Computed properties of SbVSe4 (P-6m2)

This crystal was derived from BiVSe4 (P-6m2; itself made from WSe2 by substitution) by replacing Bi by Sb.

We optimised the atoms and lattice with plane-wave PBE+D3(BJ) in GPAW, keeping the symmetry. We then ran LDA (VASP) on the result. For comparison we relaxed it with r2SCAN+rVV10 (our DFT code).

Computing times, on virtual CPUs of a shared Intel Xeon (Granite Rapids) server
Method | k-points | One run
PBE+D3(BJ) (GPAW) | 11×11×3 | 5.2 min on 2 CPUs
LDA (VASP) | 11×11×3 | not given
r2SCAN+rVV10 (our DFT code) | 11×11×3 | not given
One run is the wall time to compute the 6-atom cell from scratch, at fixed geometry with those k-points, plus any analysis of its bands, orbitals and charges, which differs between methods.

The density of states is a broadened average over interpolated bands, and can be 20% or more from the value at the Fermi level itself. In a related crystal, the density of states at E_F still moved on a denser k-mesh. The spins were started parallel, and another order may lie lower.

Method | Formation energy (eV/atom) | Spin moment per atom (μB) | Volume per atom (Å³) | Density of states at E_F (states/eV per atom)
PBE+D3(BJ) | −0.264 | 0.15 | 22.23 | 0.37
r2SCAN+rVV10 | −0.336 | 0.17 | 23.43 | 0.33
LDA | n/a | 0.13 | n/a | 0.58

It has no band gap in PBE+D3(BJ), and the states at the Fermi level are mainly V d and Se p.

data_SbVSe4
_symmetry_space_group_name_H-M 'P-6m2'
_symmetry_Int_Tables_number 187
_cell_length_a 3.462
_cell_length_b 3.462
_cell_length_c 12.851
_cell_angle_alpha 90
_cell_angle_beta 90
_cell_angle_gamma 120
loop_
_atom_site_label
_atom_site_fract_x
_atom_site_fract_y
_atom_site_fract_z
V1 0.6667 0.3333 0.5
Se1 0.3333 0.6667 0.3791
Se2 0.6667 0.3333 0.1501
Sb1 0.3333 0.6667 0